Computed properties of InAlPSb (Pmc21)

The starting structure is that of AlP (P6_3mc), with 1/2 of the Al replaced by In and 1/2 of the P replaced by Sb in one ordered arrangement.

The geometry is from r2SCAN (our DFT code, 500 eV cutoff) under symmetry constraints. Single-point runs followed with the hybrid HSE06 (our DFT code).

Computing times, on virtual CPUs of a shared AMD EPYC server
Method | k-points | One run
r2SCAN (our DFT code) | 10×6×6 | 3.1 min on 1 CPU
revTPSS (VASP) | 10×6×6 | not given
MS1 (VASP) | 10×6×6 | not given
B3PW91 (VASP) | 5×3×3 | not given
HSE06 (our DFT code) | 10×6×6 | 2.4 min on 8 CPUs
One run is the wall time to compute the 8-atom cell from scratch, at fixed geometry with those k-points, plus any analysis of its bands, orbitals and charges, which differs between methods.

Spin-orbit coupling is left out of the properties listed below, though the crystal holds Sb. The formation energy's elemental references include orthorhombic P. For the thermal conductivity, force constants were fitted to randomly displaced supercells, with k-meshes of their own, for the phonons' Boltzmann equation with three-phonon, four-phonon and isotope scattering. The crystal is perfect, ordered and at its 0 K volume, and conduction and scattering by electrons are left out. With r2SCAN or PBEsol, half of about 90 measured crystals came within a fifth and nine in ten within a factor of 2, not counting the softest and most anharmonic, for which no value is given. A random alloy can conduct several times less than an ordered one, and tens of times less if its masses differ widely. A learned potential lacks long-range dipole forces, and is typically 10 to 25% from DFT.

{"space_group": "Pmc21 (No. 26)", "abc_angstrom": [4.193, 7.37, 7.028], "angles": [90, 90, 90], "sites": [["Al", "2b", 0.5, 0.1865, 0.5181], ["P", "2a", 0, 0.6718, 0.1124], ["In", "2a", 0, 0.6529, 0.4786], ["Sb", "2b", 0.5, 0.155, 0.1409]]}

At 0 K, r2SCAN finds no imaginary vibration at the zone centre.

Method | Band gap (eV) | Formation energy (eV/atom) | Volume per atom (Å³) | Mean lattice thermal conductivity at 300 K (W/(m K))
r2SCAN | 0.84 | −0.335 | 27.15 | 17.8
HSE06 | 1.07 | n/a | n/a | n/a

In r2SCAN the gap is nearly direct; the valence edge is mainly Sb p. OptB88-vdW in the program VASP disagrees on the band gap, giving 0.27 eV. Local-orbital LDA in the program PySCF disagrees on the band gap, giving 0.30 eV.